Relaxed structures: MnCu2Al

One point defect at a time was put into MnCu2Al: Cu-on-Mn antisite; Cu vacancy; Al-on-Cu antisite. The perfect cell has 32 atoms. Its lattice was held, and the atoms relaxed.

A neutral Cu-on-Mn antisite in MnCu2Al (Fm-3m), 32-atom cell, spin-polarized, relaxed in PBEsol (VASP):
{"group": "Fm-3m", "cell": {"a": 11.695}, "sites": [["Al", "8c", 0.25, 0.25, 0.25], ["Al", "24e", 0, 0, 0.2497], ["Cu", "4b", 0, 0, 0.5], ["Cu", "32f", 0.1245, 0.1245, 0.3755], ["Cu", "32f", 0.1253, 0.1253, 0.1253], ["Mn", "4a", 0, 0, 0], ["Mn", "24d", 0, 0.25, 0.25]]}

A neutral Cu vacancy in MnCu2Al (Fm-3m), 32-atom cell, spin-polarized, relaxed in PBEsol (VASP):
{"group": "F-43m", "cell": {"a": 11.695}, "sites": [["Al", "16e", 0.1211, 0.1211, 0.1211], ["Al", "16e", 0.1253, 0.1253, 0.6253], ["Cu", "4b", 0, 0, 0.5], ["Cu", "4c", 0.25, 0.25, 0.25], ["Cu", "4d", 0.25, 0.25, 0.75], ["Cu", "24f", 0, 0, 0.2529], ["Cu", "24g", 0.0016, 0.25, 0.75], ["Mn", "16e", 0.12, 0.12, 0.88], ["Mn", "16e", 0.1263, 0.1263, 0.3737]]}

A neutral Al-on-Cu antisite in MnCu2Al (Fm-3m), 32-atom cell, spin-polarized, relaxed in PBEsol (VASP):
{"group": "F-43m", "cell": {"a": 11.695}, "sites": [["Al", "4a", 0, 0, 0], ["Al", "16e", 0.1245, 0.1245, 0.6245], ["Al", "16e", 0.1299, 0.1299, 0.1299], ["Cu", "4b", 0, 0, 0.5], ["Cu", "4c", 0.25, 0.25, 0.25], ["Cu", "4d", 0.25, 0.25, 0.75], ["Cu", "24f", 0, 0, 0.2463], ["Cu", "24g", 0.0009, 0.25, 0.75], ["Mn", "16e", 0.124, 0.124, 0.376], ["Mn", "16e", 0.1262, 0.1262, 0.8738]]}
